Crystal record: Mo2CrN (P63/mmc)

The starting structure is that of Ti2AlN (P6_3/mmc), with Ti replaced by Mo and Al replaced by Cr.

Method
The geometry is from PBEsol (Quantum ESPRESSO, 50 Ry cutoff) under symmetry constraints. Single-point runs followed with r2SCAN (VASP) and all-electron WC (FLEUR). Values from the machine-learned potential SevenNet-0 follow a separate relaxation.

Computing times, on virtual CPUs of a shared Intel Xeon server
Method | k-points | One run
PBEsol (Quantum ESPRESSO) | 14×14×3 | 3.7 min on 8 CPUs
WC (FLEUR) | 14×14×3 | not given
r2SCAN (VASP) | 14×14×3 | not given
SevenNet-0 | n/a | under 1 s on 1 CPU
One run is the wall time to compute the 8-atom cell from scratch, at fixed geometry with those k-points, plus any analysis of its bands, orbitals and charges, which differs between methods.

A machine-learned potential finds that this structure, once disturbed, distorts and gains at least 172 meV per atom. The density of states is a broadened average over interpolated bands, and can be 20% or more from the value at the Fermi level itself. The spins were started parallel, and another order may lie lower.

Properties
Property | Method and value
Formation energy (eV/atom) | PBEsol gives 0.049, SevenNet-0 gives −0.175
Spin moment per atom (μB) | PBEsol gives 0.33, r2SCAN gives 0.60, WC gives 0.27
Volume per atom (Å³) | PBEsol gives 12.16, SevenNet-0 gives 12.17
Bulk modulus (GPa) | SevenNet-0 gives 269
Density of states at E_F (states/eV per atom) | PBEsol gives 1.02, r2SCAN gives 0.62, WC gives 1.07

It has no band gap in PBEsol, and the states at the Fermi level are mainly Cr d and Mo d.

Stability
At 0 K, SevenNet-0 finds it unstable, with imaginary vibration in a supercell of 32 atoms (down to 172i cm⁻¹). In PBEsol it is unstable against its elements.

Structure
data_Mo2CrN
_symmetry_space_group_name_H-M 'P63/mmc'
_symmetry_Int_Tables_number 194
_cell_length_a 2.848
_cell_length_b 2.848
_cell_length_c 13.845
_cell_angle_alpha 90
_cell_angle_beta 90
_cell_angle_gamma 120
loop_
_atom_site_label
_atom_site_fract_x
_atom_site_fract_y
_atom_site_fract_z
N1 0 0 0
Cr1 0.6667 0.3333 0.25
Mo1 0.3333 0.6667 0.0956